Computed properties of IrSnSe4 (C2/m)

The starting structure is a calculated one from the Alexandria database (agm005812937).

Structure relaxed by r2SCAN+D3(BJ) in our DFT code. Relaxed separately: the hybrid HSE06+D3(BJ) (our DFT code) and rVV10 (our DFT code).

Computing times, on virtual CPUs of a shared AMD EPYC server
Method | k-points | One run
r2SCAN+D3(BJ) (our DFT code) | 10×10×6 | 2.2 min on 1 CPU
r2SCAN+D3(BJ) (VASP) | 10×10×6 | not given
rVV10 (our DFT code) | 10×10×6 | 89 s on 1 CPU
r2SCAN (VASP) | 10×10×6 | not given
HSE06+D3(BJ) (our DFT code) | 8×8×5 | 68 s on 6 CPUs
One run is the wall time to compute the 6-atom cell from scratch, at fixed geometry with those k-points, plus any analysis of its bands, orbitals and charges, which differs between methods.

HSE06+D3(BJ) (our DFT code): In tests on layered crystals, this functional made a layer's own lattice about 1% too small, and put the layers about 3% too close. HSE06+D3(BJ) tends to make a metal's bands too wide and its moments too large, so a GGA is often nearer to measurement. The density of states is a broadened average over interpolated bands, and can be 20% or more from the value at the Fermi level itself. The k-mesh alone can make changes of about 3% in the density of states, so its trend here is hardly resolved.

Monoclinic, C2/m (No. 12), with a = 11.516 Å, b = 3.713 Å, c = 6.648 Å, β = 102.6°
Se 4i (0.1198, 0, 0.397), 4i (0.3689, 0, 0.152)
Sn 2a (0, 0, 0)
Ir 2d (0, 1/2, 1/2)

Formation energy (eV/atom): r2SCAN+D3(BJ) gives −0.386, HSE06+D3(BJ) gives −0.390, rVV10 gives −0.282
Volume per atom (Å³): r2SCAN+D3(BJ) gives 23.12, HSE06+D3(BJ) gives 21.67, rVV10 gives 24.36
Bulk modulus (GPa): HSE06+D3(BJ) gives 62, rVV10 gives 46
Density of states at E_F (states/eV per atom): r2SCAN+D3(BJ) gives 0.62, HSE06+D3(BJ) gives 0.39, rVV10 gives 0.68
Shear modulus (GPa): rVV10 gives 16
Highest phonon at Γ (cm⁻¹): r2SCAN+D3(BJ) gives 219, HSE06+D3(BJ) gives 231, rVV10 gives 199

It has no band gap in r2SCAN+D3(BJ), and the states at the Fermi level are mainly Se p and Ir d. It has none in HSE06+D3(BJ) either.

At 0 K, r2SCAN+D3(BJ) finds no imaginary vibration at the zone centre.